La2Co9Al16 (Immm)

The starting structure is that of Ce2Pt9Al16 (C2/m), with Pt replaced by Co, and Ce replaced by La.

VASP relaxed the atoms and the lattice in PBE, with PBE PAW potentials (Al, Co, La), a 520 eV cutoff, Gaussian smearing of 0.1 eV and 7×7×7 k-points along the computed cell's own vectors. The spins are collinear and spin–orbit coupling is left out, so no moment has an orbital part. An atom's moment is the part within a sphere round it, so the atoms' moments needn't add up to the cell's.

Computing times, on virtual CPUs of a shared server
Method | k-points | Work | Runs | Total CPU time
PBE (VASP) | 7×7×7 | 1 cell of 27 atoms, relaxed | 5 | 17 h
A total includes any relaxation, mostly from another method's geometry, and further runs for band edges, spin states, other properties or references, whose cells and meshes can differ.

The PBE formation energy is against the pure elements, each relaxed by the same method, and has no fitted corrections. In a test on known compounds, such values lay typically 0.05 eV per atom from measured enthalpies, and over 0.18 in one case of ten. It doesn't show whether the crystal is stable against other compounds.

The crystal is orthorhombic (Immm). Its 27-atom cell in POSCAR format:
La2Co9Al16
1.0
9.3135 -5.4954 0.0586
9.3135 5.4954 0.0586
-0.8901 0 3.9152
Al Co La
16 9 2
Direct
0.5248 0.2735 0.3992
0.7448 0.0931 0.919
0.9025 0.5077 0.2051
0.9069 0.2552 0.081
0.9206 0.9206 0.4206
0.4752 0.7265 0.6008
0.5077 0.9025 0.2051
0.0975 0.4923 0.7949
0.6171 0.3829 0
0.3829 0.6171 0
0.7265 0.4752 0.6008
0.4923 0.0975 0.7949
0.2552 0.9069 0.081
0.0931 0.7448 0.919
0.2735 0.5248 0.3992
0.0794 0.0794 0.5794
0.2028 0.7972 0.5
0.6587 0.0243 0.3415
0.618 0.618 0.118
0.7972 0.2028 0.5
0.382 0.382 0.882
0 0 0
0.0243 0.6587 0.3415
0.9757 0.3413 0.6585
0.3413 0.9757 0.6585
0.2307 0.2307 0.2307
0.7693 0.7693 0.7693

Spin moments in μB, in the same order of atoms:
PBE: 0.00 0.00 0.00 0.00 0.00 0.00 0.00 0.00 0.00 0.00 0.00 0.00 0.00 0.00 0.00 0.00 0.00 0.00 0.00 0.00 0.00 0.00 0.00 0.00 0.00 0.00 0.00

Property | Method and value
Net spin moment of the 27-atom cell | PBE gives 0.00 μB
Formation energy | PBE gives −0.488 eV/atom
Volume | PBE gives 14.86 Å³ per atom

In PBE the state given has no atom with a moment of 0.1 μB or more, and no gap or one of under 0.1 eV. Its spins started with sizes of 2.5 μB on Co. The crystal was first relaxed from a start with parallel spins, and two other patterns of signs were then tried at that geometry. Both ended with much the same moments as the first. An order that wasn't tried may lie lower. The relaxation kept the symmetry of the atoms and their starting spins. Any distortions of under 0.02 Å were then averaged out. The crystal started in the space group C2/m and ended in Immm.